MnFeCo3Ni3 (R-3m)

The starting structure is that of Ni3Fe (Pm-3m), with 1/2 of the Ni replaced by Co and 1/2 of the Fe replaced by Mn in one ordered arrangement.

Structure relaxed by PBEsol in the program GPAW. Relaxed separately: the machine-learned potential MACE-MPA-0.

Computing times, on virtual CPUs of a shared server
Method | k-points | One run
PBEsol (GPAW) | 10×10×10 | 10 min on 8 CPUs
MACE-MPA-0 | n/a | under 1 s on 1 CPU
One run is the wall time to compute the 8-atom cell from scratch, at fixed geometry with those k-points, plus any analysis of its bands, orbitals and charges, which differs between methods.

The density of states is a broadened average over interpolated bands, and can be 20% or more from the value at the Fermi level itself. The formation energy's elemental references include antiferromagnetic fcc Mn. The spins were started parallel, and another order may lie lower. The k-mesh alone can make changes of about 3% in the density of states, so its trend here is hardly resolved.

The crystal is trigonal, R-3m (No. 166, hexagonal axes), with a = 4.926 Å, c = 12.183 Å. Its sites are Mn 3b (0, 0, 1/2); Fe 3a (0, 0, 0); Co 9d (0, 1/2, 1/2); Ni 9e (0, 1/2, 0).

Formation energy (eV/atom): PBEsol gives −0.005, MACE-MPA-0 gives −0.035
Spin moment per atom (μB): PBEsol gives 1.38
Volume per atom (Å³): PBEsol gives 10.67, MACE-MPA-0 gives 11.29
Bulk modulus (GPa): MACE-MPA-0 gives 186
Density of states at E_F (states/eV per atom): PBEsol gives 1.18

It has no band gap in PBEsol, and the states at the Fermi level are mainly Co d and Ni d.

At 0 K, MACE-MPA-0 finds no imaginary vibration in a supercell of 64 atoms.